Relaxed structures: Mn2VSbTe5

In a sheet of Mn2VSbTe5, every Te atom was replaced by S or Se. Each began in the structure of Mn2VSbTe5, and the atoms and the in-plane lattice relaxed within its symmetry.

A sheet of Mn2VSbS5, spin-polarized, relaxed in PBEsol (VASP):
9
Lattice="3.5884 0 0 -1.7942 3.1076 0 0 0 24.7042" pbc="T T F"
S 0 2.072 6.359
Sb 0 0 7.93
S 1.794 1.036 9.92
Mn 0 2.072 11.322
S 0 0 12.733
Mn 1.794 1.036 14.137
S 0 2.072 15.59
V 0 0 17.17
S 1.794 1.036 18.22

A sheet of Mn2VSbSe5, spin-polarized, relaxed in PBEsol (VASP):
9
Lattice="3.7703 0 0 -1.8851 3.2651 0 0 0 25.3602" pbc="T T F"
Se 0 2.177 6.396
Sb 0 0 8.047
Se 1.885 1.088 10.088
Mn 0 2.177 11.559
Se 0 0 13.07
Mn 1.885 1.088 14.568
Se 0 2.177 16.095
V 0 0 17.746
Se 1.885 1.088 18.888
